Relaxed structures: Sn

In pure Sn, one Sn atom in 32 was replaced by B, Si or P. All runs used one cell of 32 atoms, in which the atoms and the lattice relaxed.

B substituting for Sn in Sn (Fd-3m), 1 in 32, relaxed in r2SCAN (our DFT code):
{"group": "I-43m", "cell": {"a": 12.948}, "sites": [["B", "2a", 0, 0, 0], ["Sn", "6b", 0, 0, 0.5], ["Sn", "8c", 0.1046, 0.1046, 0.8954], ["Sn", "24g", 0.0019, 0.2434, 0.7566], ["Sn", "24g", 0.125, 0.3719, 0.6281]]}

B substituting for Sn in Sn (Fd-3m), 1 in 32, relaxed in PBEsol (our DFT code):
{"group": "I-43m", "cell": {"a": 12.886}, "sites": [["B", "2a", 0, 0, 0], ["Sn", "6b", 0, 0, 0.5], ["Sn", "8c", 0.104, 0.104, 0.896], ["Sn", "24g", 0.0021, 0.2431, 0.7569], ["Sn", "24g", 0.125, 0.3718, 0.6282]]}

B substituting for Sn in Sn (Fd-3m), 1 in 32, relaxed in optB88-vdW (CP2K):
{"group": "I-43m", "cell": {"a": 13.187}, "sites": [["B", "2a", 0, 0, 0], ["Sn", "6b", 0, 0, 0.5], ["Sn", "8c", 0.1042, 0.1042, 0.8958], ["Sn", "24g", 0.0016, 0.2433, 0.7567], ["Sn", "24g", 0.1252, 0.3718, 0.6282]]}

Si substituting for Sn in Sn (Fd-3m), 1 in 32, relaxed in r2SCAN (our DFT code):
{"group": "I-43m", "cell": {"a": 13.063}, "sites": [["Si", "2a", 0, 0, 0], ["Sn", "6b", 0, 0, 0.5], ["Sn", "8c", 0.1173, 0.1173, 0.8827], ["Sn", "24g", 0.0002, 0.2475, 0.2475], ["Sn", "24g", 0.1248, 0.3737, 0.6263]]}

Si substituting for Sn in Sn (Fd-3m), 1 in 32, relaxed in PBEsol (our DFT code):
{"group": "I-43m", "cell": {"a": 13.011}, "sites": [["Si", "2a", 0, 0, 0], ["Sn", "6b", 0, 0, 0.5], ["Sn", "8c", 0.1172, 0.1172, 0.8828], ["Sn", "24g", 0.0001, 0.2474, 0.2474], ["Sn", "24g", 0.1247, 0.3736, 0.6264]]}

Si substituting for Sn in Sn (Fd-3m), 1 in 32, relaxed in optB88-vdW (CP2K):
{"group": "I-43m", "cell": {"a": 13.312}, "sites": [["Si", "2a", 0, 0, 0], ["Sn", "6b", 0, 0, 0.5], ["Sn", "8c", 0.1171, 0.1171, 0.8829], ["Sn", "24g", 0.0003, 0.2474, 0.2474], ["Sn", "24g", 0.1248, 0.3736, 0.6264]]}

P substituting for Sn in Sn (Fd-3m), 1 in 32, relaxed in r2SCAN (our DFT code):
{"group": "I-43m", "cell": {"a": 13.091}, "sites": [["P", "2a", 0, 0, 0], ["Sn", "6b", 0, 0, 0.5], ["Sn", "8c", 0.1179, 0.1179, 0.8821], ["Sn", "24g", 0.0021, 0.2474, 0.2474], ["Sn", "24g", 0.1239, 0.3732, 0.6268]]}

P substituting for Sn in Sn (Fd-3m), 1 in 32, relaxed in PBEsol (our DFT code):
{"group": "I-43m", "cell": {"a": 13.032}, "sites": [["P", "2a", 0, 0, 0], ["Sn", "6b", 0, 0, 0.5], ["Sn", "8c", 0.1176, 0.1176, 0.8824], ["Sn", "24g", 0.0022, 0.2472, 0.2472], ["Sn", "24g", 0.1237, 0.3731, 0.6269]]}

P substituting for Sn in Sn (Fd-3m), 1 in 32, relaxed in optB88-vdW (CP2K):
{"group": "I-43m", "cell": {"a": 13.338}, "sites": [["P", "2a", 0, 0, 0], ["Sn", "6b", 0, 0, 0.5], ["Sn", "8c", 0.118, 0.118, 0.882], ["Sn", "24g", 0.0025, 0.2474, 0.2474], ["Sn", "24g", 0.1239, 0.3731, 0.6269]]}
